Relaxed structures: Sn4SiGe5

In Sn4SiGe5, every Si atom was replaced by Zr or Pb. Each began in the structure of Sn4SiGe5, and the atoms and the lattice relaxed within its symmetry.

Sn4SiGe5 (R3m), relaxed in rSCAN (VASP):
{"group": "R3m", "cell": {"a": 4.253, "c": 52.615}, "sites": [["Ge", "3a", 0, 0, 0.0006], ["Ge", "3a", 0, 0, 0.2046], ["Ge", "3a", 0, 0, 0.552], ["Ge", "3a", 0, 0, 0.5989], ["Ge", "3a", 0, 0, 0.7479], ["Si", "3a", 0, 0, 0.3471], ["Sn", "3a", 0, 0, 0.1543], ["Sn", "3a", 0, 0, 0.3968], ["Sn", "3a", 0, 0, 0.7979], ["Sn", "3a", 0, 0, 0.9498]]}

Sn4ZrGe5 (R3m), relaxed in PBEsol (VASP):
{"group": "R3m", "cell": {"a": 4.276, "c": 54.159}, "sites": [["Ge", "3a", 0, 0, 0.004], ["Ge", "3a", 0, 0, 0.2485], ["Ge", "3a", 0, 0, 0.403], ["Ge", "3a", 0, 0, 0.4485], ["Ge", "3a", 0, 0, 0.7952], ["Sn", "3a", 0, 0, 0.0529], ["Sn", "3a", 0, 0, 0.2001], ["Sn", "3a", 0, 0, 0.6], ["Sn", "3a", 0, 0, 0.8439], ["Zr", "3a", 0, 0, 0.6539]]}

Sn4PbGe5 (R3m), relaxed in PBEsol (VASP):
{"group": "R3m", "cell": {"a": 4.345, "c": 53.692}, "sites": [["Ge", "3a", 0, 0, 0.0042], ["Ge", "3a", 0, 0, 0.2488], ["Ge", "3a", 0, 0, 0.4032], ["Ge", "3a", 0, 0, 0.4491], ["Ge", "3a", 0, 0, 0.7956], ["Pb", "3a", 0, 0, 0.6527], ["Sn", "3a", 0, 0, 0.0535], ["Sn", "3a", 0, 0, 0.1996], ["Sn", "3a", 0, 0, 0.5985], ["Sn", "3a", 0, 0, 0.8449]]}

Sn4PbGe5 (R3m), relaxed in rSCAN (VASP):
{"group": "R3m", "cell": {"a": 4.371, "c": 53.825}, "sites": [["Ge", "3a", 0, 0, 0.2042], ["Ge", "3a", 0, 0, 0.5509], ["Ge", "3a", 0, 0, 0.5969], ["Ge", "3a", 0, 0, 0.7514], ["Ge", "3a", 0, 0, 0.9958], ["Pb", "3a", 0, 0, 0.3473], ["Sn", "3a", 0, 0, 0.1548], ["Sn", "3a", 0, 0, 0.4017], ["Sn", "3a", 0, 0, 0.8007], ["Sn", "3a", 0, 0, 0.9464]]}
